Computed properties of AuSbTe2 (P3m1)

AuSbTe2 was modelled from AuInS2 (P3m1; itself made from MgSe by substitution) by replacing In by Sb, then replacing S by Te.

The geometry is from PBEsol (VASP, 520 eV cutoff) under symmetry constraints.

Computing times, on virtual CPUs of a shared server
Method | k-points | One run
PBEsol (VASP) | 8×8×5 | not given
MS2 (GPAW) | 8×8×5 | 2.8 min on 2 CPUs
One run is the wall time to compute the 4-atom cell from scratch, at fixed geometry with those k-points, plus any analysis of its bands, orbitals and charges, which differs between methods.

A machine-learned potential finds that this structure, once disturbed, distorts and gains at least 165 meV per atom.

Property | PBEsol
Formation energy (eV/atom) | 0.148
Volume per atom (Å³) | 33.87

It has no band gap in PBEsol. The machine-learned potential SevenNet-0 has no result, as it relaxes the parent to another structure.

In PBEsol it is unstable against its elements.

{"space_group": "P3m1 (No. 156)", "abc_angstrom": [4.893, 4.893, 6.535], "angles": [90, 90, 120], "sites": [["Te", "1b", 0.3333, 0.6667, 0.8911], ["Te", "1a", 0, 0, 0.4078], ["Sb", "1a", 0, 0, 0.9777], ["Au", "1b", 0.3333, 0.6667, 0.4735]]}

Sb has 4 Te at 2.81 to 2.88 Å.